Relaxed structures: BiSb3Se3Te3

One point defect at a time was put into BiSb3Se3Te3: Se vacancy (next to 2 Bi and 4 Sb); Te vacancy (site 3 of 3). The perfect cell has 30 atoms. Its lattice was held, and the atoms relaxed.

BiSb3Se3Te3 (P1), relaxed in PBE+D3(BJ) (VASP):
30
Lattice="0.8574 -4.1783 -7.1838 9.802 2.0891 -0.0865 -0.8574 -8.3565 7.1838" pbc="T T T"
Se 10.655 -2.09 -7.242
Sb 8.554 -2.088 -5.093
Te 4.135 -4.182 -4.432
Se 0.443 -6.265 -3.611
Te 6.589 -6.266 -2.851
Te 6.589 -2.087 -2.851
Bi 2.08 -8.358 -2.144
Bi 2.08 -4.18 -2.144
Sb 8.225 -8.354 -1.492
Sb 8.225 -4.176 -1.492
Sb 8.225 0.002 -1.492
Se 3.493 -10.447 -0.727
Se 3.493 -6.269 -0.727
Se 3.493 -2.09 -0.727
Se 9.797 -6.268 -0.058
Se 9.797 -2.09 -0.058
Te 6.151 -8.354 0.653
Te 6.151 -4.175 0.653
Te 6.151 0.003 0.653
Sb 1.688 -10.448 1.362
Sb 1.688 -6.27 1.362
Sb 1.688 -2.091 1.362
Sb 7.696 -6.266 2.091
Sb 7.696 -2.088 2.091
Te 3.278 -8.36 2.751
Te 3.278 -4.182 2.751
Se -0.414 -10.444 3.573
Se -0.414 -6.265 3.573
Te 5.731 -6.266 4.333
Bi 1.222 -8.358 5.04

A neutral Se vacancy (next to 2 Bi and 4 Sb) in BiSb3Se3Te3 (P1), 30-atom cell, relaxed in PBE+D3(BJ) (VASP):
29
Lattice="0.8574 -4.1783 -7.1838 9.802 2.0891 -0.0865 -0.8574 -8.3565 7.1838" pbc="T T T"
Se 10.641 -2.118 -7.233
Sb 8.517 -2.04 -5.091
Te 4.162 -4.157 -4.42
Se 0.446 -6.217 -3.62
Te 6.638 -6.257 -2.857
Te 6.592 -2.096 -2.825
Bi 1.991 -3.916 -2.247
Bi 2.086 -8.365 -2.108
Sb 8.241 -8.355 -1.484
Sb 8.285 -4.172 -1.502
Sb 8.326 0.011 -1.514
Se 3.448 -6.236 -0.757
Se 3.376 -10.509 -0.738
Se 3.517 -2.072 -0.718
Se -0.002 -8.35 0.034
Se 0.027 -4.148 0.02
Te 6.055 -8.356 0.626
Te 6.25 0.015 0.649
Te 6.21 -4.184 0.673
Sb 1.733 -6.274 1.331
Sb 1.737 -10.445 1.384
Sb 1.688 -2.084 1.408
Sb 7.636 -6.294 2.099
Sb 7.807 -2.101 2.145
Te 3.254 -8.37 2.799
Te 3.288 -4.18 2.772
Se 9.341 -4.221 3.513
Te 5.725 -6.272 4.357
Bi 1.054 -8.655 4.926

A neutral Te vacancy (site 3 of 3) in BiSb3Se3Te3 (P1), 30-atom cell, relaxed in PBE+D3(BJ) (VASP):
29
Lattice="0.8574 -4.1783 -7.1838 9.802 2.0891 -0.0865 -0.8574 -8.3565 7.1838" pbc="T T T"
Sb 8.451 -2.19 -4.76
Te 4.146 -4.12 -4.44
Se 0.466 -6.262 -3.639
Se 0.454 -2.108 -3.621
Te 6.607 -6.211 -2.871
Bi 2.095 -8.383 -2.154
Bi 2.12 -4.189 -2.147
Sb 8.199 -3.957 -1.739
Sb 8.187 -8.31 -1.471
Sb 8.287 0.058 -1.431
Se 3.455 -10.454 -0.74
Se 3.511 -6.301 -0.729
Se 3.513 -2.08 -0.731
Se 9.782 -6.2 -0.111
Se 9.679 1.961 -0.082
Se 0.043 -4.196 0.033
Te 6.177 -4.169 0.554
Te 6.172 -8.428 0.726
Te 6.186 0.024 0.71
Sb 1.631 -10.378 1.369
Sb 1.694 -6.269 1.355
Sb 1.776 -2.111 1.372
Sb 7.677 -6.268 2.047
Sb 7.683 -2.139 2.051
Te 3.258 -8.43 2.775
Te 3.33 -4.207 2.752
Se -0.422 -6.281 3.581
Te 5.752 -6.276 4.335
Bi 1.169 -8.366 5.054
